Relaxed structures: Sc5Rh2Au

One point defect at a time was put into Sc5Rh2Au: Sc vacancy (9-fold site); Au vacancy. The perfect cell has 32 atoms. Its lattice was held, and the atoms relaxed.

A neutral Sc vacancy (9-fold site) in Sc5Rh2Au (Fmmm), 32-atom cell, relaxed in r2SCAN:
31
Lattice="3.5429 3.5429 -6.3124 3.5429 3.5429 6.3124 7.0857 -7.0857 0" pbc="T T T"
Sc 9.637 -0.992 -4.576
Sc 4.719 1.176 -4.65
Au 7.135 0.053 -3.204
Au 3.596 3.592 -3.204
Sc 8.341 -2.288 -1.845
Sc 11.794 -1.285 -1.699
Sc 4.852 -1.032 -1.719
Sc 9.344 1.165 -1.699
Sc 2.51 1.309 -1.719
Sc 5.782 2.239 -1.728
Rh 7.901 -4.603 -0.288
Rh 6.025 -2.728 -0.288
Rh 2.612 -0.931 -0.112
Rh 11.838 1.209 -0.106
Rh 9.849 -0.78 -0.024
Rh 7.874 2.372 0.101
Rh 5.915 4.331 0.101
Rh 4.642 1.099 0.185
Sc 10.274 -3.368 0.41
Sc 7.261 -0.354 0.41
Sc 4.617 -1.203 1.716
Sc 2.34 1.074 1.716
Sc 11.962 -1.019 1.767
Sc 9.61 1.333 1.767
Sc 5.945 2.402 2.038
Au 6.91 0.021 3.23
Au 3.564 3.367 3.23
Sc 9.366 -1.262 4.026
Sc 4.521 0.978 4.65
Sc 7.098 0.035 6.172
Sc 3.578 3.555 6.172

A neutral Sc vacancy (9-fold site) in Sc5Rh2Au (Fmmm), 32-atom cell, relaxed in PBEsol:
31
Lattice="3.5182 3.5182 -6.2399 3.5182 3.5182 6.2399 7.0364 -7.0364 0" pbc="T T T"
Sc 4.688 1.17 -4.575
Sc 9.568 -0.986 -4.509
Au 7.08 0.046 -3.148
Au 3.565 3.562 -3.148
Sc 8.274 -2.281 -1.82
Sc 11.708 -1.25 -1.693
Sc 4.792 -1.035 -1.717
Sc 9.304 1.153 -1.693
Sc 2.483 1.273 -1.717
Sc 5.753 2.235 -1.694
Rh 7.856 -4.57 -0.268
Rh 5.985 -2.699 -0.268
Rh 2.583 -0.935 -0.107
Rh 11.738 1.183 -0.084
Rh 9.761 -0.794 -0.022
Rh 7.854 2.387 0.092
Rh 5.906 4.336 0.092
Rh 4.58 1.062 0.179
Sc 10.242 -3.372 0.359
Sc 7.183 -0.312 0.359
Sc 4.586 -1.202 1.707
Sc 2.316 1.068 1.707
Sc 11.857 -1.019 1.755
Sc 9.536 1.302 1.755
Sc 5.905 2.387 1.98
Au 6.885 0.032 3.18
Au 3.55 3.367 3.18
Sc 9.312 -1.243 4.018
Sc 4.504 0.985 4.569
Sc 7.042 0.027 6.118
Sc 3.546 3.523 6.118

A neutral Au vacancy in Sc5Rh2Au (Fmmm), 32-atom cell, relaxed in r2SCAN:
{"group": "C222", "cell": {"a": 10.021, "b": 12.625, "c": 10.021}, "sites": [["Au", "2b", 0, 0.5, 0], ["Au", "2c", 0, 0.5, 0.5], ["Au", "2d", 0, 0, 0.5], ["Rh", "4k", 0.25, 0.25, 0.1061], ["Rh", "4k", 0.25, 0.25, 0.3873], ["Rh", "8l", 0.1069, 0.2337, 0.7524], ["Sc", "4g", 0, 0.2324, 0], ["Sc", "4h", 0, 0.2378, 0.5], ["Sc", "8l", 0.0775, 0.385, 0.2487], ["Sc", "8l", 0.104, 0.1001, 0.255], ["Sc", "8l", 0.2313, 0.3887, 0.9077], ["Sc", "8l", 0.2389, 0.3903, 0.5875]]}

A neutral Au vacancy in Sc5Rh2Au (Fmmm), 32-atom cell, relaxed in PBEsol:
{"group": "C222", "cell": {"a": 9.951, "b": 12.48, "c": 9.951}, "sites": [["Au", "2b", 0, 0.5, 0], ["Au", "2c", 0, 0.5, 0.5], ["Au", "2d", 0, 0, 0.5], ["Rh", "4k", 0.25, 0.25, 0.1063], ["Rh", "4k", 0.25, 0.25, 0.387], ["Rh", "8l", 0.1081, 0.2361, 0.752], ["Sc", "4g", 0, 0.2361, 0], ["Sc", "4h", 0, 0.2395, 0.5], ["Sc", "8l", 0.0786, 0.3859, 0.2492], ["Sc", "8l", 0.1017, 0.1015, 0.2544], ["Sc", "8l", 0.234, 0.3898, 0.9079], ["Sc", "8l", 0.2402, 0.3908, 0.5873]]}
